Relaxed structures: Y2MnGa3

The amount of Cu in Y2MnGa3 was varied, by putting it in place of one Mn atom in cells of 36 and 24 atoms. In each cell the atoms and the lattice relaxed.

Y2MnGa3 (P63/mmc), spin-polarized, relaxed in PBEsol:
{"group": "P6_3/mmc", "cell": {"a": 5.494, "c": 8.419}, "sites": [["Ga", "6h", 0.1649, 0.3298, 0.75], ["Mn", "2a", 0, 0, 0], ["Y", "4f", "1/3", "2/3", 0.0542]]}

Y2MnGa3 (P63/mmc), spin-polarized, relaxed in r2SCAN+rVV10:
{"group": "P6_3/mmc", "cell": {"a": 5.57, "c": 8.554}, "sites": [["Ga", "6h", 0.1684, 0.3367, 0.75], ["Mn", "2a", 0, 0, 0], ["Y", "4f", "1/3", "2/3", 0.0587]]}

Y2MnGa3 (P63/mmc), spin-polarized, relaxed in HSE06:
{"group": "P6_3/mmc", "cell": {"a": 5.638, "c": 8.711}, "sites": [["Ga", "6h", 0.1711, 0.3422, 0.75], ["Mn", "2a", 0, 0, 0], ["Y", "4f", "1/3", "2/3", 0.0619]]}

Cu substituting for Mn in Y2MnGa3 (P63/mmc), 16.7% Cu, spin-polarized, relaxed in r2SCAN:
{"group": "R-3", "cell": {"a": 9.649, "c": 25.779}, "sites": [["Cu", "3a", 0, 0, 0], ["Ga", "18f", 0.0001, 0.8339, 0.917], ["Ga", "18f", 0.0004, 0.8313, 0.5836], ["Ga", "18f", 0.0004, 0.1691, 0.7498], ["Mn", "3b", 0, 0, 0.5], ["Mn", "6c", 0, 0, 0.1669], ["Mn", "6c", 0, 0, 0.3331], ["Y", "18f", 0.0001, 0.3325, 0.9798], ["Y", "18f", 0.0004, 0.6674, 0.1465]]}

Cu substituting for Mn in Y2MnGa3 (P63/mmc), 16.7% Cu, spin-polarized, relaxed in PBEsol:
{"group": "R-3", "cell": {"a": 9.491, "c": 25.308}, "sites": [["Cu", "3a", 0, 0, 0], ["Ga", "18f", 0, 0.1649, 0.2502], ["Ga", "18f", 0.0001, 0.1644, 0.9163], ["Ga", "18f", 0.0003, 0.8345, 0.4165], ["Mn", "3b", 0, 0, 0.5], ["Mn", "6c", 0, 0, 0.1664], ["Mn", "6c", 0, 0, 0.3335], ["Y", "18f", 0.0003, 0.3342, 0.0191], ["Y", "18f", 0.0008, 0.3322, 0.1484]]}

Cu substituting for Mn in Y2MnGa3 (P63/mmc), 16.7% Cu, spin-polarized, relaxed in HSE06 (doubtful):
{"group": "R-3", "cell": {"a": 9.731, "c": 26.084}, "sites": [["Cu", "3a", 0, 0, 0], ["Ga", "18f", 0.0003, 0.1681, 0.0823], ["Ga", "18f", 0.0012, 0.1728, 0.7499], ["Ga", "18f", 0.0013, 0.8288, 0.5837], ["Mn", "3b", 0, 0, 0.5], ["Mn", "6c", 0, 0, 0.167], ["Mn", "6c", 0, 0, 0.3333], ["Y", "18f", 0.0002, 0.6683, 0.0212], ["Y", "18f", 0.0002, 0.3338, 0.8549]]}

Cu substituting for Mn in Y2MnGa3 (P63/mmc), 25% Cu, spin-polarized, relaxed in r2SCAN:
{"group": "P-3m1", "cell": {"a": 5.564, "c": 17.173}, "sites": [["Cu", "1a", 0, 0, 0], ["Ga", "6i", 0.1675, 0.3349, 0.8771], ["Ga", "6i", 0.1684, 0.3368, 0.3746], ["Mn", "1b", 0, 0, 0.5], ["Mn", "2c", 0, 0, 0.2493], ["Y", "2d", "1/3", "2/3", 0.0318], ["Y", "2d", "1/3", "2/3", 0.2197], ["Y", "2d", "1/3", "2/3", 0.5293], ["Y", "2d", "1/3", "2/3", 0.7198]]}

Cu substituting for Mn in Y2MnGa3 (P63/mmc), 25% Cu, spin-polarized, relaxed in PBEsol:
{"group": "P-3m1", "cell": {"a": 5.472, "c": 16.873}, "sites": [["Cu", "1a", 0, 0, 0], ["Ga", "6i", 0.1646, 0.3291, 0.3745], ["Ga", "6i", 0.1651, 0.3303, 0.8751], ["Mn", "1b", 0, 0, 0.5], ["Mn", "2c", 0, 0, 0.2489], ["Y", "2d", "1/3", "2/3", 0.0311], ["Y", "2d", "1/3", "2/3", 0.2228], ["Y", "2d", "1/3", "2/3", 0.5263], ["Y", "2d", "1/3", "2/3", 0.7207]]}

Cu substituting for Mn in Y2MnGa3 (P63/mmc), 25% Cu, spin-polarized, relaxed in r2SCAN+rVV10:
{"group": "P-3m1", "cell": {"a": 5.539, "c": 17.107}, "sites": [["Cu", "1a", 0, 0, 0], ["Ga", "6i", 0.1674, 0.3347, 0.877], ["Ga", "6i", 0.1683, 0.3367, 0.3746], ["Mn", "1b", 0, 0, 0.5], ["Mn", "2c", 0, 0, 0.2493], ["Y", "2d", "1/3", "2/3", 0.0318], ["Y", "2d", "1/3", "2/3", 0.2196], ["Y", "2d", "1/3", "2/3", 0.5294], ["Y", "2d", "1/3", "2/3", 0.7198]]}

Cu substituting for Mn in Y2MnGa3 (P63/mmc), 25% Cu, spin-polarized, relaxed in HSE06:
{"group": "P-3m1", "cell": {"a": 5.607, "c": 17.381}, "sites": [["Cu", "1a", 0, 0, 0], ["Ga", "6i", 0.1696, 0.3392, 0.8783], ["Ga", "6i", 0.1708, 0.3416, 0.3743], ["Mn", "1b", 0, 0, 0.5], ["Mn", "2c", 0, 0, 0.2489], ["Y", "2d", "1/3", "2/3", 0.0326], ["Y", "2d", "1/3", "2/3", 0.2169], ["Y", "2d", "1/3", "2/3", 0.531], ["Y", "2d", "1/3", "2/3", 0.7186]]}
